Relaxed structures: Zn4S3Te

One point defect at a time was put into Zn4S3Te: Te vacancy (site 1 of 2); O interstitial. The perfect cell has 32 atoms. Its lattice was held, and the atoms relaxed.

Zn4S3Te (Cm), relaxed in HSE06:
{"group": "Cm", "cell": {"a": 26.019, "b": 3.967, "c": 6.86, "beta": 95.09}, "sites": [["S", "2a", 0.0306, 0, 0.6837], ["S", "2a", 0.0308, 0.5, 0.1689], ["S", "2a", 0.1554, 0, 0.0551], ["S", "2a", 0.2785, 0.5, 0.2514], ["S", "2a", 0.2838, 0, 0.7706], ["S", "2a", 0.4068, 0.5, 0.968], ["Te", "2a", 0.1581, 0.5, 0.5523], ["Te", "2a", 0.4066, 0, 0.4672], ["Zn", "2a", 0.0077, 0.5, 0.4997], ["Zn", "2a", 0.1205, 0, 0.732], ["Zn", "2a", 0.1221, 0.5, 0.1858], ["Zn", "2a", 0.2476, 0, 0.0814], ["Zn", "2a", 0.2594, 0.5, 0.5884], ["Zn", "2a", 0.3688, 0.5, 0.2627], ["Zn", "2a", 0.3744, 0, 0.8146], ["Zn", "2a", 0.4987, 0.5, 0.0016]]}

Zn4S3Te (Cm), relaxed in PBEsol:
{"group": "Cm", "cell": {"a": 25.703, "b": 3.916, "c": 6.768, "beta": 95.08}, "sites": [["S", "2a", 0.0305, 0, 0.6836], ["S", "2a", 0.0308, 0.5, 0.1686], ["S", "2a", 0.1555, 0, 0.0556], ["S", "2a", 0.2784, 0.5, 0.2513], ["S", "2a", 0.2839, 0, 0.771], ["S", "2a", 0.407, 0.5, 0.9678], ["Te", "2a", 0.1583, 0.5, 0.5523], ["Te", "2a", 0.4066, 0, 0.467], ["Zn", "2a", 0.0078, 0.5, 0.4994], ["Zn", "2a", 0.1204, 0, 0.7325], ["Zn", "2a", 0.122, 0.5, 0.185], ["Zn", "2a", 0.2475, 0, 0.0814], ["Zn", "2a", 0.2597, 0.5, 0.5887], ["Zn", "2a", 0.3685, 0.5, 0.2618], ["Zn", "2a", 0.3745, 0, 0.8154], ["Zn", "2a", 0.4986, 0.5, 0.0017]]}

Zn4S3Te (Cm), relaxed in r2SCAN+D3(BJ)-ATM:
{"group": "Cm", "cell": {"a": 25.777, "b": 3.928, "c": 6.785, "beta": 95.11}, "sites": [["S", "2a", 0.0305, 0, 0.6835], ["S", "2a", 0.0309, 0.5, 0.1685], ["S", "2a", 0.1554, 0, 0.0556], ["S", "2a", 0.2784, 0.5, 0.2511], ["S", "2a", 0.284, 0, 0.7712], ["S", "2a", 0.407, 0.5, 0.9679], ["Te", "2a", 0.1584, 0.5, 0.5529], ["Te", "2a", 0.4065, 0, 0.4667], ["Zn", "2a", 0.0076, 0.5, 0.4992], ["Zn", "2a", 0.1203, 0, 0.7323], ["Zn", "2a", 0.1221, 0.5, 0.1856], ["Zn", "2a", 0.2474, 0, 0.0812], ["Zn", "2a", 0.2597, 0.5, 0.5888], ["Zn", "2a", 0.3685, 0.5, 0.2618], ["Zn", "2a", 0.3746, 0, 0.8152], ["Zn", "2a", 0.4987, 0.5, 0.0016]]}

A neutral Te vacancy (site 1 of 2) in Zn4S3Te (Cm), 32-atom cell, relaxed in HSE06:
31
Lattice="-0.606 -3.9672 6.8334 0.606 -3.9672 -6.8334 13.0096 1.9836 -0.0054" pbc="T T T"
Zn 10.13 -2.678 -4.859
S 12.544 -2.021 -4.665
Zn 6.379 -3.964 -4.105
Zn 13.116 -3.964 -3.44
Te 2.684 -1.984 -3.233
S 5.988 -3.961 -1.791
Zn 3.59 -3.945 -1.831
Zn 9.955 -0.001 -1.452
S 12.322 0 -1.176
S 12.32 -3.967 -1.119
Zn 10.03 -3.969 -0.758
Zn 6.673 -5.98 -0.626
Zn 6.682 -1.954 -0.619
S 9.012 -6.003 -0.398
S 9.019 -1.933 -0.395
Zn 0.015 -3.934 0.039
Zn 0.011 -0.034 0.044
S 2.442 -3.959 0.2
S 2.423 -0.007 0.217
Zn 3.177 -5.944 1.25
Zn 3.179 -1.989 1.266
S 5.547 -5.944 1.533
S 5.552 -1.987 1.54
Zn 9.53 -1.291 1.974
S 11.949 -1.945 2.168
Zn 6.183 -3.968 2.839
Te 8.772 -3.969 2.848
Zn 12.428 -3.97 3.362
Te 2.126 -1.984 3.643
Zn 2.959 -3.99 5.016
S 5.316 -3.973 5.073

A neutral Te vacancy (site 1 of 2) in Zn4S3Te (Cm), 32-atom cell, relaxed in PBEsol:
31
Lattice="-0.5976 -3.916 6.7413 0.5976 -3.916 -6.7413 12.8515 1.958 -0.0035" pbc="T T T"
Zn 9.985 -2.648 -4.788
S 12.366 -2.001 -4.6
Zn 6.343 -3.911 -4.054
Zn 12.952 -3.912 -3.383
Te 2.636 -1.96 -3.195
Zn 3.564 -3.89 -1.809
S 5.927 -3.908 -1.766
Zn 9.836 -0.001 -1.431
S 12.173 -0.001 -1.155
S 12.177 -3.916 -1.097
Zn 9.907 -3.918 -0.75
Zn 6.59 -5.902 -0.619
Zn 6.602 -1.929 -0.61
S 8.903 -5.935 -0.385
S 8.912 -1.899 -0.38
Zn 0.023 -3.882 0.043
Zn 0.011 -0.035 0.049
S 2.416 -3.906 0.196
S 2.387 -0.008 0.217
Zn 3.146 -5.87 1.231
Zn 3.149 -1.96 1.25
S 5.485 -5.86 1.509
S 5.491 -1.967 1.516
Zn 9.398 -1.271 1.953
S 11.785 -1.915 2.14
Zn 6.106 -3.916 2.798
Te 8.677 -3.918 2.795
Zn 12.261 -3.919 3.315
Te 2.098 -1.958 3.596
Zn 2.924 -3.944 4.953
S 5.25 -3.923 5.003

A neutral Te vacancy (site 1 of 2) in Zn4S3Te (Cm), 32-atom cell, relaxed in r2SCAN:
31
Lattice="-0.6034 -3.9442 6.7877 0.6034 -3.9442 -6.7877 12.938 1.9721 -0.007" pbc="T T T"
Zn 10.069 -2.676 -4.825
S 12.467 -2.013 -4.636
Zn 6.351 -3.94 -4.082
Zn 13.047 -3.941 -3.416
Te 2.668 -1.972 -3.212
Zn 3.582 -3.921 -1.82
S 5.965 -3.938 -1.78
Zn 9.902 -0.001 -1.442
S 12.255 -0.001 -1.169
S 12.251 -3.944 -1.113
Zn 9.973 -3.946 -0.753
Zn 6.639 -5.946 -0.623
Zn 6.649 -1.942 -0.615
S 8.965 -5.972 -0.394
S 8.971 -1.919 -0.39
Zn 0.018 -3.911 0.039
Zn 0.01 -0.034 0.045
S 2.431 -3.936 0.196
S 2.405 -0.007 0.215
Zn 3.16 -5.911 1.239
Zn 3.162 -1.976 1.255
S 5.516 -5.908 1.519
S 5.52 -1.977 1.525
Zn 9.471 -1.27 1.963
S 11.876 -1.931 2.151
Zn 6.144 -3.945 2.818
Te 8.72 -3.946 2.827
Zn 12.356 -3.947 3.335
Te 2.116 -1.972 3.62
Zn 2.943 -3.968 4.986
S 5.284 -3.951 5.04

A neutral Te vacancy (site 1 of 2) in Zn4S3Te (Cm), 32-atom cell, relaxed in r2SCAN+D3(BJ)-ATM:
31
Lattice="-0.6012 -3.9282 6.7587 0.6012 -3.9282 -6.7587 12.8886 1.9641 -0.0071" pbc="T T T"
Zn 10.009 -2.663 -4.789
S 12.406 -2.008 -4.615
Zn 6.369 -3.924 -4.071
Zn 12.995 -3.924 -3.398
Te 2.652 -1.966 -3.203
Zn 3.578 -3.903 -1.816
S 5.953 -3.921 -1.778
Zn 9.867 -0.001 -1.43
S 12.211 -0.001 -1.163
S 12.207 -3.928 -1.108
Zn 9.935 -3.93 -0.754
Zn 6.614 -5.92 -0.625
Zn 6.625 -1.935 -0.616
S 8.931 -5.95 -0.387
S 8.939 -1.909 -0.384
Zn 0.02 -3.895 0.041
Zn 0.008 -0.034 0.047
S 2.425 -3.919 0.193
S 2.393 -0.007 0.215
Zn 3.152 -5.888 1.231
Zn 3.154 -1.967 1.249
S 5.5 -5.883 1.508
S 5.504 -1.969 1.515
Zn 9.417 -1.27 1.969
S 11.821 -1.921 2.142
Zn 6.114 -3.928 2.802
Te 8.685 -3.93 2.817
Zn 12.302 -3.932 3.318
Te 2.107 -1.963 3.604
Zn 2.929 -3.954 4.964
S 5.262 -3.935 5.016

A neutral O interstitial in Zn4S3Te (Cm), 32-atom cell, relaxed in HSE06:
33
Lattice="-0.606 -3.9672 6.8334 0.606 -3.9672 -6.8334 13.0096 1.9836 -0.0054" pbc="T T T"
Zn 0.768 -3.98 -6.701
Zn 10.387 -1.829 -5.261
S 12.614 -1.939 -4.635
Te 9.241 -3.946 -4.309
Zn 6.571 -3.912 -3.922
Zn 12.628 -3.918 -3.251
Te 2.739 -1.942 -3.16
O 10.577 -3.849 -2.922
Zn 3.518 -3.98 -1.796
S 5.892 -3.93 -1.685
Zn 10.055 0.02 -1.315
Zn 10.177 -3.915 -1.06
S 12.385 0.033 -1.088
S 12.506 -3.927 -0.839
Zn 6.62 -5.913 -0.567
S 9.012 -5.882 -0.604
Zn 6.587 -1.938 -0.556
S 8.988 -1.973 -0.548
Zn 0.153 -3.88 0.149
S 2.508 -3.901 0.297
S 2.512 0.012 0.284
Zn 3.189 -5.915 1.309
Zn 3.193 -1.939 1.417
S 5.54 -5.919 1.592
Zn 9.765 -2.116 1.63
S 5.546 -1.927 1.624
S 11.996 -1.95 2.222
Zn 6.049 -3.929 2.836
Te 8.665 -3.979 3.018
Zn 12.53 -3.932 3.449
Te 1.925 -1.948 3.678
Zn 2.945 -3.875 5.033
S 5.311 -3.921 5.118

A neutral O interstitial in Zn4S3Te (Cm), 32-atom cell, relaxed in PBEsol:
33
Lattice="-0.5976 -3.916 6.7413 0.5976 -3.916 -6.7413 12.8515 1.958 -0.0035" pbc="T T T"
Zn 0.776 -3.941 -6.632
Zn 10.273 -1.893 -5.284
S 12.467 -1.919 -4.608
Te 9.114 -3.96 -4.244
Zn 6.494 -3.815 -3.864
Zn 12.482 -3.843 -3.205
Te 2.704 -1.92 -3.123
O 10.453 -3.588 -2.871
Zn 3.481 -3.927 -1.764
S 5.815 -3.862 -1.652
Zn 9.933 -0.016 -1.286
S 12.237 0.02 -1.076
Zn 10.057 -3.836 -1.02
S 12.361 -3.875 -0.824
S 8.902 -5.802 -0.691
Zn 6.543 -5.827 -0.562
Zn 6.497 -1.899 -0.531
S 8.861 -1.94 -0.469
Zn 0.147 -3.825 0.162
S 2.473 -3.836 0.3
S 2.491 0.011 0.271
Zn 3.146 -5.833 1.277
Zn 3.163 -1.905 1.407
S 5.462 -5.817 1.559
S 5.486 -1.88 1.622
Zn 9.643 -2.183 1.688
S 11.851 -1.922 2.22
Zn 5.976 -3.864 2.801
Te 8.556 -4.079 2.984
Zn 12.374 -3.898 3.396
Te 1.878 -1.915 3.628
Zn 2.917 -3.82 4.954
S 5.245 -3.861 5.05

A neutral O interstitial in Zn4S3Te (Cm), 32-atom cell, relaxed in r2SCAN:
33
Lattice="-0.6034 -3.9442 6.7877 0.6034 -3.9442 -6.7877 12.938 1.9721 -0.007" pbc="T T T"
Zn 0.774 -3.967 -6.665
Zn 10.335 -1.872 -5.274
S 12.547 -1.932 -4.625
Te 9.176 -3.956 -4.268
Zn 6.527 -3.865 -3.897
Zn 12.565 -3.88 -3.226
Te 2.724 -1.931 -3.143
O 10.527 -3.707 -2.893
Zn 3.502 -3.953 -1.78
S 5.856 -3.898 -1.67
Zn 9.996 -0.002 -1.311
S 12.314 0.024 -1.085
Zn 10.131 -3.878 -1.036
S 12.445 -3.905 -0.827
S 8.967 -5.845 -0.652
Zn 6.589 -5.874 -0.57
S 8.933 -1.962 -0.511
Zn 6.549 -1.922 -0.546
Zn 0.149 -3.853 0.159
S 2.49 -3.87 0.297
S 2.503 0.01 0.277
Zn 3.165 -5.878 1.289
Zn 3.178 -1.925 1.41
S 5.498 -5.872 1.569
S 5.516 -1.905 1.618
Zn 9.705 -2.141 1.66
S 11.925 -1.935 2.223
Zn 6.015 -3.901 2.814
Te 8.616 -4.033 2.989
Zn 12.46 -3.918 3.42
Te 1.915 -1.934 3.657
Zn 2.936 -3.852 4.996
S 5.283 -3.895 5.083

A neutral O interstitial in Zn4S3Te (Cm), 32-atom cell, relaxed in r2SCAN+D3(BJ)-ATM:
33
Lattice="-0.6012 -3.9282 6.7587 0.6012 -3.9282 -6.7587 12.8886 1.9641 -0.0071" pbc="T T T"
Zn 0.776 -3.956 -6.642
Zn 10.299 -1.882 -5.272
S 12.503 -1.926 -4.613
Te 9.137 -3.952 -4.246
Zn 6.502 -3.839 -3.878
Zn 12.521 -3.858 -3.209
Te 2.713 -1.924 -3.131
O 10.485 -3.651 -2.882
Zn 3.489 -3.937 -1.771
S 5.833 -3.879 -1.659
Zn 9.957 -0.011 -1.306
S 12.267 0.021 -1.081
Zn 10.094 -3.857 -1.028
S 12.401 -3.889 -0.82
S 8.933 -5.821 -0.671
Zn 6.565 -5.848 -0.568
S 8.894 -1.953 -0.498
Zn 6.522 -1.911 -0.54
Zn 0.147 -3.835 0.163
S 2.479 -3.851 0.298
S 2.496 0.008 0.273
Zn 3.151 -5.853 1.28
Zn 3.169 -1.915 1.407
S 5.475 -5.844 1.559
S 5.497 -1.892 1.616
Zn 9.668 -2.149 1.667
S 11.88 -1.925 2.22
Zn 5.991 -3.883 2.802
Te 8.582 -4.044 2.974
Zn 12.41 -3.906 3.404
Te 1.9 -1.925 3.641
Zn 2.927 -3.836 4.972
S 5.263 -3.878 5.061
